Relaxed structures: Mg2ZnO3

One point defect at a time was put into Mg2ZnO3: O vacancy (next to 6 Mg); Mg vacancy; Zn vacancy. The perfect cell has 24 atoms. Its lattice was held, and the atoms relaxed.

A neutral O vacancy (next to 6 Mg) in Mg2ZnO3 (P-3m1), 24-atom cell, relaxed in PBE (VASP):
{"group": "P-3m1", "cell": {"a": 6.056, "c": 7.394}, "sites": [["Mg", "2d", "1/3", "2/3", 0.3352], ["Mg", "6i", 0.1677, 0.3355, 0.6672], ["O", "2d", "1/3", "2/3", 0.8262], ["O", "3f", 0, 0.5, 0.5], ["O", "6i", 0.1669, 0.3338, 0.1726], ["Zn", "1a", 0, 0, 0], ["Zn", "3e", 0, 0.5, 0]]}

A neutral Mg vacancy in Mg2ZnO3 (P-3m1), 24-atom cell, spin-polarized, relaxed in PBE (VASP):
{"group": "P3m1", "cell": {"a": 6.056, "c": 7.394}, "sites": [["Mg", "1c", "2/3", "1/3", 0.3251], ["Mg", "3d", 0.1628, 0.3255, 0.3444], ["Mg", "3d", 0.5015, 0.0029, 0.6617], ["O", "1a", 0, 0, 0.1715], ["O", "1b", "1/3", "2/3", 0.502], ["O", "1c", "2/3", "1/3", 0.8271], ["O", "3d", 0.0045, 0.5023, 0.1703], ["O", "3d", 0.1781, 0.3561, 0.8409], ["O", "3d", 0.35, 0.175, 0.4908], ["Zn", "1b", "1/3", "2/3", 0.0101], ["Zn", "3d", 0.3257, 0.1629, 0.9915]]}

A neutral Zn vacancy in Mg2ZnO3 (P-3m1), 24-atom cell, spin-polarized, relaxed in PBE (VASP):
{"group": "P-3m1", "cell": {"a": 6.056, "c": 7.394}, "sites": [["Mg", "2d", "1/3", "2/3", 0.3421], ["Mg", "6i", 0.1637, 0.3275, 0.6729], ["O", "1b", 0, 0, 0.5], ["O", "2d", "1/3", "2/3", 0.827], ["O", "3f", 0, 0.5, 0.5], ["O", "6i", 0.1752, 0.3504, 0.1769], ["Zn", "3e", 0, 0.5, 0]]}
